Relaxed structures: SrBi2O6

In SrBi2O6, every O atom was replaced by S or Se. Each began in the structure of SrBi2O6, and the atoms and the lattice relaxed within its symmetry.

SrBi2O6 (P-31m), relaxed in SCAN (VASP):
{"group": "P-31m", "cell": {"a": 5.581, "c": 5.352}, "sites": [["Bi", "2d", "1/3", "2/3", 0.5], ["O", "6k", 0, 0.3703, 0.2817], ["Sr", "1a", 0, 0, 0]]}

SrBi2S6 (P-31m), relaxed in PBEsol (Quantum ESPRESSO):
{"group": "P-31m", "cell": {"a": 6.666, "c": 6.372}, "sites": [["Bi", "2d", "1/3", "2/3", 0.5], ["S", "6k", 0, 0.3823, 0.2465], ["Sr", "1a", 0, 0, 0]]}

SrBi2S6 (P-31m), relaxed in SCAN (VASP):
{"group": "P-31m", "cell": {"a": 6.679, "c": 6.538}, "sites": [["Bi", "2d", "1/3", "2/3", 0.5], ["S", "6k", 0, 0.3775, 0.2584], ["Sr", "1a", 0, 0, 0]]}

SrBi2Se6 (P-31m), unstable to distortion according to a learned potential, relaxed in PBEsol (Quantum ESPRESSO):
{"group": "P-31m", "cell": {"a": 7.411, "c": 5.796}, "sites": [["Bi", "2d", "1/3", "2/3", 0.5], ["Se", "6k", 0, 0.4001, 0.1781], ["Sr", "1a", 0, 0, 0]]}

SrBi2Se6 (P-31m), unstable to distortion according to a learned potential, relaxed in SCAN (VASP):
{"group": "P-31m", "cell": {"a": 7.435, "c": 5.945}, "sites": [["Bi", "2d", "1/3", "2/3", 0.5], ["Se", "6k", 0, 0.4069, 0.1808], ["Sr", "1a", 0, 0, 0]]}
